Relaxed structures: LuPO4

A uniaxial stress strained LuPO4 along [001]. Positive strain is tensile. The atoms and the rest of the lattice relaxed, so that the only stress is the imposed one.

LuPO4 (I41/amd), relaxed in r2SCAN:
{"group": "I4_1/amd", "origin": 2, "cell": {"a": 6.796, "c": 5.955}, "sites": [["Lu", "4b", 0, 0.25, 0.375], ["O", "16h", 0, 0.0734, 0.7129], ["P", "4a", 0, 0.25, 0.875]]}

LuPO4 (I41/amd), relaxed in r2SCAN+D4:
{"group": "I4_1/amd", "origin": 2, "cell": {"a": 6.776, "c": 5.946}, "sites": [["Lu", "4b", 0, 0.25, 0.375], ["O", "16h", 0, 0.073, 0.7129], ["P", "4a", 0, 0.25, 0.875]]}

LuPO4 (I41/amd), -3% uniaxial strain along [001], relaxed in r2SCAN:
{"group": "I4_1/amd", "origin": 2, "cell": {"a": 6.863, "c": 5.776}, "sites": [["Lu", "4b", 0, 0.25, 0.375], ["O", "16h", 0, 0.0738, 0.7113], ["P", "4a", 0, 0.25, 0.875]]}

LuPO4 (I41/amd), -3% uniaxial strain along [001], relaxed in PBEsol:
{"group": "I4_1/amd", "origin": 2, "cell": {"a": 6.86, "c": 5.762}, "sites": [["Lu", "4b", 0, 0.25, 0.375], ["O", "16h", 0, 0.0731, 0.7097], ["P", "4a", 0, 0.25, 0.875]]}

LuPO4 (I41/amd), -3% uniaxial strain along [001], relaxed in r2SCAN+D4:
{"group": "I4_1/amd", "origin": 2, "cell": {"a": 6.841, "c": 5.767}, "sites": [["Lu", "4b", 0, 0.25, 0.375], ["O", "16h", 0, 0.0733, 0.7113], ["P", "4a", 0, 0.25, 0.875]]}

LuPO4 (I41/amd), -1.5% uniaxial strain along [001], relaxed in r2SCAN:
{"group": "I4_1/amd", "origin": 2, "cell": {"a": 6.829, "c": 5.865}, "sites": [["Lu", "4b", 0, 0.25, 0.375], ["O", "16h", 0, 0.0736, 0.712], ["P", "4a", 0, 0.25, 0.875]]}

LuPO4 (I41/amd), -1.5% uniaxial strain along [001], relaxed in PBEsol:
{"group": "I4_1/amd", "origin": 2, "cell": {"a": 6.826, "c": 5.851}, "sites": [["Lu", "4b", 0, 0.25, 0.375], ["O", "16h", 0, 0.073, 0.7104], ["P", "4a", 0, 0.25, 0.875]]}

LuPO4 (I41/amd), -1.5% uniaxial strain along [001], relaxed in r2SCAN+D4:
{"group": "I4_1/amd", "origin": 2, "cell": {"a": 6.808, "c": 5.857}, "sites": [["Lu", "4b", 0, 0.25, 0.375], ["O", "16h", 0, 0.0732, 0.712], ["P", "4a", 0, 0.25, 0.875]]}

LuPO4 (I41/amd), +1.5% uniaxial strain along [001], relaxed in r2SCAN:
{"group": "I4_1/amd", "origin": 2, "cell": {"a": 6.764, "c": 6.044}, "sites": [["Lu", "4b", 0, 0.25, 0.375], ["O", "16h", 0, 0.073, 0.7141], ["P", "4a", 0, 0.25, 0.875]]}

LuPO4 (I41/amd), +1.5% uniaxial strain along [001], relaxed in PBEsol:
{"group": "I4_1/amd", "origin": 2, "cell": {"a": 6.76, "c": 6.029}, "sites": [["Lu", "4b", 0, 0.25, 0.375], ["O", "16h", 0, 0.0724, 0.7123], ["P", "4a", 0, 0.25, 0.875]]}

LuPO4 (I41/amd), +1.5% uniaxial strain along [001], relaxed in r2SCAN+D4:
{"group": "I4_1/amd", "origin": 2, "cell": {"a": 6.745, "c": 6.035}, "sites": [["Lu", "4b", 0, 0.25, 0.375], ["O", "16h", 0, 0.0727, 0.714], ["P", "4a", 0, 0.25, 0.875]]}

LuPO4 (I41/amd), +3% uniaxial strain along [001], relaxed in r2SCAN:
{"group": "I4_1/amd", "origin": 2, "cell": {"a": 6.732, "c": 6.133}, "sites": [["Lu", "4b", 0, 0.25, 0.375], ["O", "16h", 0, 0.0726, 0.7154], ["P", "4a", 0, 0.25, 0.875]]}

LuPO4 (I41/amd), +3% uniaxial strain along [001], relaxed in PBEsol:
{"group": "I4_1/amd", "origin": 2, "cell": {"a": 6.728, "c": 6.118}, "sites": [["Lu", "4b", 0, 0.25, 0.375], ["O", "16h", 0, 0.072, 0.7136], ["P", "4a", 0, 0.25, 0.875]]}

LuPO4 (I41/amd), +3% uniaxial strain along [001], relaxed in r2SCAN+D4:
{"group": "I4_1/amd", "origin": 2, "cell": {"a": 6.713, "c": 6.124}, "sites": [["Lu", "4b", 0, 0.25, 0.375], ["O", "16h", 0, 0.0722, 0.7153], ["P", "4a", 0, 0.25, 0.875]]}

LuPO4 (I41/amd), +3% uniaxial strain along [001], other dimensions held, relaxed in r2SCAN:
{"group": "I4_1/amd", "origin": 2, "cell": {"a": 6.796, "c": 6.133}, "sites": [["Lu", "4b", 0, 0.25, 0.375], ["O", "16h", 0, 0.0737, 0.7151], ["P", "4a", 0, 0.25, 0.875]]}

LuPO4 (I41/amd), +3% uniaxial strain along [001], other dimensions held, relaxed in PBEsol:
{"group": "I4_1/amd", "origin": 2, "cell": {"a": 6.793, "c": 6.118}, "sites": [["Lu", "4b", 0, 0.25, 0.375], ["O", "16h", 0, 0.0732, 0.7133], ["P", "4a", 0, 0.25, 0.875]]}

LuPO4 (I41/amd), +3% uniaxial strain along [001], other dimensions held, relaxed in r2SCAN+D4:
{"group": "I4_1/amd", "origin": 2, "cell": {"a": 6.776, "c": 6.124}, "sites": [["Lu", "4b", 0, 0.25, 0.375], ["O", "16h", 0, 0.0734, 0.715], ["P", "4a", 0, 0.25, 0.875]]}
